Computed properties of Ta2NbPtS8 (Pmm2)

Ta2NbPtS8 was modelled from Ta2WVS8 (Pmm2; itself made from WS2 by substitution) by replacing W by Nb, then replacing V by Pt.

Our DFT code relaxed the cell in r2SCAN+D3(BJ), with our DFT code's soft PAW datasets, plane waves to 500 eV, Gaussian smearing of 0.1 eV. A copy was also relaxed with the hybrid HSE06+D3(BJ) (our DFT code).

Computing times, on virtual CPUs of a shared AMD EPYC server
Method | k-points | One run
r2SCAN+D3(BJ) (our DFT code) | 9×3×5 | 87 s on 1 CPU
r2SCAN+rVV10 (our DFT code) | 9×3×5 | 70 s on 1 CPU
TM (VASP) | 9×3×5 | not given
HSE06+D3(BJ) (our DFT code) | 9×3×5 | 97 s on 4 CPUs
One run is the wall time to compute the 12-atom cell from scratch, at fixed geometry with those k-points, plus any analysis of its bands, orbitals and charges, which differs between methods.

A machine-learned potential finds that this structure, once disturbed, distorts and gains at least 26 meV per atom. The formation energy's elemental references include the S8 molecule. HSE06+D3(BJ) (our DFT code): In tests on layered crystals, this functional made a layer's own lattice about 1% too small, and put the layers about 3% too close. HSE06+D3(BJ) tends to make a metal's bands too wide and its moments too large, so a GGA is often nearer to measurement. The density of states is a broadened average over interpolated bands, and can be 20% or more from the value at the Fermi level itself.

{"space_group": "Pmm2 (No. 25)", "abc_angstrom": [3.387, 12.158, 5.684], "angles": [90, 90, 90], "sites": [["S", "2h", 0.5, 0.3771, 0.8113], ["S", "2h", 0.5, 0.1258, 0.1801], ["S", "2g", 0, 0.3702, 0.3108], ["S", "2g", 0, 0.129, 0.6796], ["Pt", "1d", 0.5, 0.5, 0.2127], ["Ta", "1a", 0, 0, 0.3509], ["Ta", "1b", 0, 0.5, 0.6346], ["Nb", "1c", 0.5, 0, 0.8382]]}

Method | Formation energy (eV/atom) | Volume per atom (Å³) | Density of states within 0.4 eV of E_F (states/eV per atom) | Highest phonon at Γ (cm⁻¹)
r2SCAN+D3(BJ) | −0.993 | 19.51 | 0.52 | 397
HSE06+D3(BJ) | −0.981 | 18.16 | 0.41 | 416

It has no band gap in r2SCAN+D3(BJ), and the states at the Fermi level are mainly S p, Nb d and Ta d. It has none in HSE06+D3(BJ) either. rVV10 in the program VASP has no result, as its relaxation didn't settle in 14 steps.

At 0 K, r2SCAN+D3(BJ) finds no imaginary vibration at the zone centre, though rVV10 in our DFT code finds a vibration that is very soft or unstable.